Orthorhombic Cu2IrPt from first principles

This crystal was derived from Ru2IrPt (Pmm2; itself made from Ru by substitution) by replacing Ru by Cu.

Structure relaxed by PBEsol in a DFT program. Relaxed separately: the machine-learned potential PET-OMat-S and r2SCAN.

Computing times, on virtual CPUs of a shared Intel Xeon (Granite Rapids) server
Method | k-points | One run
PBEsol | 13×8×8 | 1.8 min on 1 CPU
r2SCAN | 13×8×8 | 2.5 min on 2 CPUs
PET-OMat-S | n/a | under 1 s on 1 CPU
One run is the wall time to compute the 4-atom cell from scratch, at fixed geometry with those k-points, plus any analysis of its bands, orbitals and charges, which differs between methods.

The density of states is a broadened average over interpolated bands, and can be 20% or more from the value at the Fermi level itself. The Fermi velocity is from interpolated bands, which at times puts it 10 to 20% too low.

The crystal is orthorhombic, Pmm2 (No. 25), with a = 2.652 Å, b = 4.275 Å, c = 4.667 Å. Its sites are Cu 1d (1/2, 1/2, 0.842), 1b (0, 1/2, 0.324); Ir 1c (1/2, 0, 0.169); Pt 1a (0, 0, 0.666).

Property | PBEsol | PET-OMat-S | r2SCAN
Formation energy (eV/atom) | 0.028 | 0.010 | −0.001
Volume per atom (Å³) | 13.23 | 13.74 | 13.42
Bulk modulus (GPa) | n/a | 202 | n/a
Density of states at E_F (states/eV per atom) | 0.88 | n/a | 0.79
Mean Fermi velocity (10⁵ m/s) | 3.5 | n/a | 3.9

It has no band gap in PBEsol, and the states at the Fermi level are mainly Ir d and Cu d.

At 0 K, PET-OMat-S finds no imaginary vibration in a supercell of 64 atoms. In PBEsol it is unstable against its elements.